Relaxed structures: WMo

Films of WMo with (110) faces were cut to different thicknesses. Each has the bulk's composition, and bare surfaces. The in-plane lattice was held at the bulk's, and all atoms relaxed.

WMo (Pm-3m), relaxed in rev-vdW-DF2 (VASP):
{"group": "Pm-3m", "cell": {"a": 3.154}, "sites": [["Mo", "1a", 0, 0, 0], ["W", "1b", 0.5, 0.5, 0.5]]}

The (110) surface of WMo (Pm-3m), 4.4 Å film, relaxed in r2SCAN (VASP):
4
Lattice="3.1643 0 0 0 4.475 0 0 0 15.223" pbc="T T F"
Mo 0 2.238 6.54
W 1.582 0 6.648
W 1.582 2.238 8.575
Mo 0 0 8.683

The (110) surface of WMo (Pm-3m), 4.4 Å film, relaxed in PBEsol (GPAW):
4
Lattice="3.1415 0 0 0 4.4427 0 0 0 15.223" pbc="T T F"
Mo 0 2.221 6.546
W 1.571 0 6.649
W 1.571 2.221 8.573
Mo 0 0 8.677

The (110) surface of WMo (Pm-3m), 8.9 Å film, relaxed in r2SCAN (VASP):
8
Lattice="3.1643 0 0 0 4.475 0 0 0 19.6689" pbc="T T F"
Mo 0 2.238 6.534
W 1.582 0 6.578
Mo 0 0 8.714
W 1.582 2.238 8.699
W 1.582 0 10.97
Mo 0 2.238 10.954
Mo 0 0 13.135
W 1.582 2.238 13.091

The (110) surface of WMo (Pm-3m), 13.3 Å film, relaxed in r2SCAN (VASP):
12
Lattice="3.1643 0 0 0 4.475 0 0 0 24.1148" pbc="T T F"
Mo 0 2.238 6.53
W 1.582 0 6.577
Mo 0 0 8.699
W 1.582 2.238 8.683
W 1.582 0 10.938
Mo 0 2.238 10.937
Mo 0 0 13.177
W 1.582 2.238 13.177
W 1.582 0 15.432
Mo 0 2.238 15.416
W 1.582 2.238 17.538
Mo 0 0 17.584

The (110) surface of WMo (Pm-3m), 17.8 Å film, relaxed in r2SCAN (VASP):
16
Lattice="3.1643 0 0 0 4.475 0 0 0 28.5607" pbc="T T F"
Mo 0 2.238 6.508
W 1.582 0 6.562
Mo 0 0 8.683
W 1.582 2.238 8.668
W 1.582 0 10.927
Mo 0 2.238 10.925
Mo 0 0 13.161
W 1.582 2.238 13.16
W 1.582 0 15.401
Mo 0 2.238 15.4
Mo 0 0 17.636
W 1.582 2.238 17.634
W 1.582 0 19.892
Mo 0 2.238 19.878
W 1.582 2.238 21.999
Mo 0 0 22.053

The (110) surface of WMo (Pm-3m), 17.8 Å film, relaxed in PBEsol (GPAW):
16
Lattice="3.1415 0 0 0 4.4427 0 0 0 28.5607" pbc="T T F"
W 1.571 0 6.61
Mo 0 2.221 6.562
Mo 0 0 8.723
W 1.571 2.221 8.709
W 1.571 0 10.949
Mo 0 2.221 10.946
Mo 0 0 13.167
W 1.571 2.221 13.166
W 1.571 0 15.395
Mo 0 2.221 15.394
Mo 0 0 17.614
W 1.571 2.221 17.611
Mo 0 2.221 19.838
W 1.571 0 19.851
Mo 0 0 21.999
W 1.571 2.221 21.95

The (110) surface of WMo (Pm-3m), 17.8 Å film, relaxed in rev-vdW-DF2 (VASP):
16
Lattice="3.1544 0 0 0 4.461 0 0 0 28.5607" pbc="T T F"
Mo 0 2.231 6.526
W 1.577 0 6.578
Mo 0 0 8.698
W 1.577 2.231 8.684
W 1.577 0 10.935
Mo 0 2.231 10.933
Mo 0 0 13.162
W 1.577 2.231 13.161
W 1.577 0 15.4
Mo 0 2.231 15.399
Mo 0 0 17.628
W 1.577 2.231 17.625
W 1.577 0 19.876
Mo 0 2.231 19.863
Mo 0 0 22.035
W 1.577 2.231 21.982
